Relaxed structures: In5As3Sb2

In In5As3Sb2, a fraction x of the In atoms was replaced by Ga. Every composition used one cell of 10 atoms with 5 of these sites, and the atoms and the lattice relaxed.

In4GaAs3Sb2 (Cm), relaxed in PBE (VASP):
{"group": "Cm", "cell": {"a": 14.747, "b": 4.442, "c": 10.891, "beta": 119.69}, "sites": [["As", "2a", 0.0959, 0.5, 0.3953], ["As", "2a", 0.1923, 0, 0.7852], ["As", "2a", 0.3969, 0, 0.6021], ["Ga", "2a", 0.0124, 0, 0.2654], ["In", "2a", 0.0927, 0.5, 0.6413], ["In", "2a", 0.2048, 0, 0.0383], ["In", "2a", 0.297, 0.5, 0.4584], ["In", "2a", 0.3917, 0, 0.8445], ["Sb", "2a", 0.0029, 0, 0.0124], ["Sb", "2a", 0.3136, 0.5, 0.2073]]}
